Relaxed structures: InGaAl2N4

One point defect at a time was put into InGaAl2N4: N vacancy (site 5 of 8); Al-on-Ga antisite (site 1 of 2); In vacancy (site 2 of 2). The perfect cell has 48 atoms. Its lattice was held, and the atoms relaxed.

InGaAl2N4 (P3m1), relaxed in r2SCAN+rVV10:
{"group": "P3m1", "cell": {"a": 3.218, "c": 21.084}, "sites": [["Al", "1a", 0, 0, 0.135], ["Al", "1b", "1/3", "2/3", 0.2513], ["Al", "1b", "1/3", "2/3", 0.4902], ["Al", "1b", "1/3", "2/3", 0.7518], ["Ga", "1a", 0, 0, 0.3705], ["Ga", "1a", 0, 0, 0.8708], ["In", "1a", 0, 0, 0.6202], ["In", "1b", "1/3", "2/3", 0.0035], ["N", "1a", 0, 0, 0.0467], ["N", "1a", 0, 0, 0.2781], ["N", "1a", 0, 0, 0.5167], ["N", "1a", 0, 0, 0.7783], ["N", "1b", "1/3", "2/3", 0.1621], ["N", "1b", "1/3", "2/3", 0.4009], ["N", "1b", "1/3", "2/3", 0.6635], ["N", "1b", "1/3", "2/3", 0.9006]]}

A neutral N vacancy (site 5 of 8) in InGaAl2N4 (P3m1), 48-atom cell, relaxed in r2SCAN:
{"group": "P31m", "cell": {"a": 5.583, "c": 21.124}, "sites": [["Al", "1a", 0, 0, 0.8641], ["Al", "2b", "1/3", "2/3", 0.8644], ["Al", "3c", 0, 0.3298, 0.5109], ["Al", "3c", 0, 0.3337, 0.2487], ["Al", "3c", 0, 0.3516, 0.7471], ["Ga", "1a", 0, 0, 0.1294], ["Ga", "1a", 0, 0, 0.6386], ["Ga", "2b", "1/3", "2/3", 0.1293], ["Ga", "2b", "1/3", "2/3", 0.6272], ["In", "1a", 0, 0, 0.3798], ["In", "2b", "1/3", "2/3", 0.3809], ["In", "3c", 0, 0.3331, 0.9962], ["N", "1a", 0, 0, 0.2218], ["N", "1a", 0, 0, 0.4842], ["N", "1a", 0, 0, 0.9516], ["N", "2b", "1/3", "2/3", 0.2217], ["N", "2b", "1/3", "2/3", 0.486], ["N", "2b", "1/3", "2/3", 0.7205], ["N", "2b", "1/3", "2/3", 0.9516], ["N", "3c", 0, 0.3291, 0.6012], ["N", "3c", 0, 0.3316, 0.8353], ["N", "3c", 0, 0.3333, 0.0988], ["N", "3c", 0, 0.3344, 0.337]]}

A neutral N vacancy (site 5 of 8) in InGaAl2N4 (P3m1), 48-atom cell, relaxed in PBEsol:
{"group": "P31m", "cell": {"a": 5.586, "c": 21.113}, "sites": [["Al", "1a", 0, 0, 0.1356], ["Al", "2b", "1/3", "2/3", 0.1358], ["Al", "3c", 0, 0.6512, 0.2531], ["Al", "3c", 0, 0.6663, 0.7514], ["Al", "3c", 0, 0.6702, 0.4894], ["Ga", "1a", 0, 0, 0.3617], ["Ga", "1a", 0, 0, 0.8708], ["Ga", "2b", "1/3", "2/3", 0.3727], ["Ga", "2b", "1/3", "2/3", 0.8709], ["In", "1a", 0, 0, 0.6201], ["In", "2b", "1/3", "2/3", 0.6189], ["In", "3c", 0, 0.6666, 0.0036], ["N", "1a", 0, 0, 0.0478], ["N", "1a", 0, 0, 0.5162], ["N", "1a", 0, 0, 0.7782], ["N", "2b", "1/3", "2/3", 0.0481], ["N", "2b", "1/3", "2/3", 0.2796], ["N", "2b", "1/3", "2/3", 0.5142], ["N", "2b", "1/3", "2/3", 0.7784], ["N", "3c", 0, 0.6656, 0.6628], ["N", "3c", 0, 0.6666, 0.9012], ["N", "3c", 0, 0.6688, 0.1645], ["N", "3c", 0, 0.6712, 0.3988]]}

A neutral N vacancy (site 5 of 8) in InGaAl2N4 (P3m1), 48-atom cell, relaxed in r2SCAN+rVV10:
{"group": "P31m", "cell": {"a": 5.574, "c": 21.084}, "sites": [["Al", "1a", 0, 0, 0.8642], ["Al", "2b", "1/3", "2/3", 0.8643], ["Al", "3c", 0, 0.3297, 0.5109], ["Al", "3c", 0, 0.3338, 0.2486], ["Al", "3c", 0, 0.3507, 0.747], ["Ga", "1a", 0, 0, 0.1293], ["Ga", "1a", 0, 0, 0.6388], ["Ga", "2b", "1/3", "2/3", 0.1292], ["Ga", "2b", "1/3", "2/3", 0.6272], ["In", "1a", 0, 0, 0.3799], ["In", "2b", "1/3", "2/3", 0.3811], ["In", "3c", 0, 0.3332, 0.9963], ["N", "1a", 0, 0, 0.2218], ["N", "1a", 0, 0, 0.4841], ["N", "1a", 0, 0, 0.9516], ["N", "2b", "1/3", "2/3", 0.2216], ["N", "2b", "1/3", "2/3", 0.4861], ["N", "2b", "1/3", "2/3", 0.7204], ["N", "2b", "1/3", "2/3", 0.9515], ["N", "3c", 0, 0.3288, 0.6012], ["N", "3c", 0, 0.3314, 0.8353], ["N", "3c", 0, 0.3333, 0.0988], ["N", "3c", 0, 0.3345, 0.337]]}

A neutral Al-on-Ga antisite (site 1 of 2) in InGaAl2N4 (P3m1), 48-atom cell, relaxed in r2SCAN:
{"group": "P31m", "cell": {"a": 5.583, "c": 21.124}, "sites": [["Al", "1a", 0, 0, 0.1293], ["Al", "1a", 0, 0, 0.8652], ["Al", "2b", "1/3", "2/3", 0.8655], ["Al", "3c", 0, 0.3321, 0.2475], ["Al", "3c", 0, 0.3335, 0.749], ["Al", "3c", 0, 0.3335, 0.5096], ["Ga", "1a", 0, 0, 0.6296], ["Ga", "2b", "1/3", "2/3", 0.1292], ["Ga", "2b", "1/3", "2/3", 0.6296], ["In", "1a", 0, 0, 0.3797], ["In", "2b", "1/3", "2/3", 0.3791], ["In", "3c", 0, 0.3324, 0.9971], ["N", "1a", 0, 0, 0.2192], ["N", "1a", 0, 0, 0.4832], ["N", "1a", 0, 0, 0.7221], ["N", "1a", 0, 0, 0.9534], ["N", "2b", "1/3", "2/3", 0.2215], ["N", "2b", "1/3", "2/3", 0.4829], ["N", "2b", "1/3", "2/3", 0.7221], ["N", "2b", "1/3", "2/3", 0.954], ["N", "3c", 0, 0.3251, 0.1004], ["N", "3c", 0, 0.3325, 0.3359], ["N", "3c", 0, 0.3334, 0.599], ["N", "3c", 0, 0.3336, 0.8382]]}

A neutral Al-on-Ga antisite (site 1 of 2) in InGaAl2N4 (P3m1), 48-atom cell, relaxed in PBEsol:
{"group": "P31m", "cell": {"a": 5.586, "c": 21.113}, "sites": [["Al", "1a", 0, 0, 0.1347], ["Al", "1a", 0, 0, 0.8709], ["Al", "2b", "1/3", "2/3", 0.1344], ["Al", "3c", 0, 0.6665, 0.4907], ["Al", "3c", 0, 0.6665, 0.2511], ["Al", "3c", 0, 0.6679, 0.7526], ["Ga", "1a", 0, 0, 0.3706], ["Ga", "2b", "1/3", "2/3", 0.3706], ["Ga", "2b", "1/3", "2/3", 0.871], ["In", "1a", 0, 0, 0.6203], ["In", "2b", "1/3", "2/3", 0.6208], ["In", "3c", 0, 0.6675, 0.0027], ["N", "1a", 0, 0, 0.0462], ["N", "1a", 0, 0, 0.2779], ["N", "1a", 0, 0, 0.517], ["N", "1a", 0, 0, 0.7808], ["N", "2b", "1/3", "2/3", 0.0456], ["N", "2b", "1/3", "2/3", 0.278], ["N", "2b", "1/3", "2/3", 0.5173], ["N", "2b", "1/3", "2/3", 0.7785], ["N", "3c", 0, 0.6664, 0.1616], ["N", "3c", 0, 0.6666, 0.401], ["N", "3c", 0, 0.6675, 0.6638], ["N", "3c", 0, 0.6743, 0.8996]]}

A neutral Al-on-Ga antisite (site 1 of 2) in InGaAl2N4 (P3m1), 48-atom cell, relaxed in r2SCAN+rVV10:
{"group": "P31m", "cell": {"a": 5.574, "c": 21.084}, "sites": [["Al", "1a", 0, 0, 0.1293], ["Al", "1a", 0, 0, 0.8652], ["Al", "2b", "1/3", "2/3", 0.8656], ["Al", "3c", 0, 0.3321, 0.2475], ["Al", "3c", 0, 0.3335, 0.7489], ["Al", "3c", 0, 0.3335, 0.5096], ["Ga", "1a", 0, 0, 0.6295], ["Ga", "2b", "1/3", "2/3", 0.1291], ["Ga", "2b", "1/3", "2/3", 0.6295], ["In", "1a", 0, 0, 0.3797], ["In", "2b", "1/3", "2/3", 0.3791], ["In", "3c", 0, 0.3325, 0.9972], ["N", "1a", 0, 0, 0.2192], ["N", "1a", 0, 0, 0.4832], ["N", "1a", 0, 0, 0.7221], ["N", "1a", 0, 0, 0.9534], ["N", "2b", "1/3", "2/3", 0.2215], ["N", "2b", "1/3", "2/3", 0.4829], ["N", "2b", "1/3", "2/3", 0.722], ["N", "2b", "1/3", "2/3", 0.9541], ["N", "3c", 0, 0.3252, 0.1004], ["N", "3c", 0, 0.3325, 0.3359], ["N", "3c", 0, 0.3334, 0.599], ["N", "3c", 0, 0.3336, 0.8383]]}

A neutral In vacancy (site 2 of 2) in InGaAl2N4 (P3m1), 48-atom cell, spin-polarized, relaxed in r2SCAN:
{"group": "P31m", "cell": {"a": 5.583, "c": 21.124}, "sites": [["Al", "1a", 0, 0, 0.8642], ["Al", "2b", "1/3", "2/3", 0.864], ["Al", "3c", 0, 0.3296, 0.2471], ["Al", "3c", 0, 0.3311, 0.5102], ["Al", "3c", 0, 0.3328, 0.7484], ["Ga", "1a", 0, 0, 0.1278], ["Ga", "1a", 0, 0, 0.6288], ["Ga", "2b", "1/3", "2/3", 0.1285], ["Ga", "2b", "1/3", "2/3", 0.6299], ["In", "2b", "1/3", "2/3", 0.383], ["In", "3c", 0, 0.3336, 0.9955], ["N", "1a", 0, 0, 0.2203], ["N", "1a", 0, 0, 0.4908], ["N", "1a", 0, 0, 0.722], ["N", "1a", 0, 0, 0.9529], ["N", "2b", "1/3", "2/3", 0.2211], ["N", "2b", "1/3", "2/3", 0.4844], ["N", "2b", "1/3", "2/3", 0.7226], ["N", "2b", "1/3", "2/3", 0.9527], ["N", "3c", 0, 0.3331, 0.8378], ["N", "3c", 0, 0.3337, 0.0987], ["N", "3c", 0, 0.3352, 0.6001], ["N", "3c", 0, 0.3361, 0.3357]]}

A neutral In vacancy (site 2 of 2) in InGaAl2N4 (P3m1), 48-atom cell, spin-polarized, relaxed in PBEsol:
{"group": "P31m", "cell": {"a": 5.586, "c": 21.113}, "sites": [["Al", "1a", 0, 0, 0.1363], ["Al", "2b", "1/3", "2/3", 0.1364], ["Al", "3c", 0, 0.6673, 0.4905], ["Al", "3c", 0, 0.6674, 0.2522], ["Al", "3c", 0, 0.6705, 0.7518], ["Ga", "1a", 0, 0, 0.372], ["Ga", "1a", 0, 0, 0.8717], ["Ga", "2b", "1/3", "2/3", 0.3705], ["Ga", "2b", "1/3", "2/3", 0.871], ["In", "2b", "1/3", "2/3", 0.6181], ["In", "3c", 0, 0.6664, 0.0038], ["N", "1a", 0, 0, 0.0469], ["N", "1a", 0, 0, 0.2782], ["N", "1a", 0, 0, 0.5078], ["N", "1a", 0, 0, 0.7799], ["N", "2b", "1/3", "2/3", 0.0472], ["N", "2b", "1/3", "2/3", 0.2775], ["N", "2b", "1/3", "2/3", 0.5161], ["N", "2b", "1/3", "2/3", 0.7787], ["N", "3c", 0, 0.6643, 0.3998], ["N", "3c", 0, 0.6662, 0.9015], ["N", "3c", 0, 0.6669, 0.1622], ["N", "3c", 0, 0.6685, 0.6634]]}

A neutral In vacancy (site 2 of 2) in InGaAl2N4 (P3m1), 48-atom cell, spin-polarized, relaxed in r2SCAN+rVV10:
{"group": "P31m", "cell": {"a": 5.574, "c": 21.084}, "sites": [["Al", "1a", 0, 0, 0.8643], ["Al", "2b", "1/3", "2/3", 0.8641], ["Al", "3c", 0, 0.3289, 0.2474], ["Al", "3c", 0, 0.332, 0.5098], ["Al", "3c", 0, 0.3328, 0.7483], ["Ga", "1a", 0, 0, 0.1278], ["Ga", "1a", 0, 0, 0.6287], ["Ga", "2b", "1/3", "2/3", 0.1287], ["Ga", "2b", "1/3", "2/3", 0.6297], ["In", "2b", "1/3", "2/3", 0.3826], ["In", "3c", 0, 0.3337, 0.9958], ["N", "1a", 0, 0, 0.2201], ["N", "1a", 0, 0, 0.4906], ["N", "1a", 0, 0, 0.7219], ["N", "1a", 0, 0, 0.953], ["N", "2b", "1/3", "2/3", 0.2215], ["N", "2b", "1/3", "2/3", 0.4842], ["N", "2b", "1/3", "2/3", 0.7224], ["N", "2b", "1/3", "2/3", 0.9528], ["N", "3c", 0, 0.3322, 0.3361], ["N", "3c", 0, 0.3331, 0.8378], ["N", "3c", 0, 0.3339, 0.0989], ["N", "3c", 0, 0.3351, 0.5999]]}
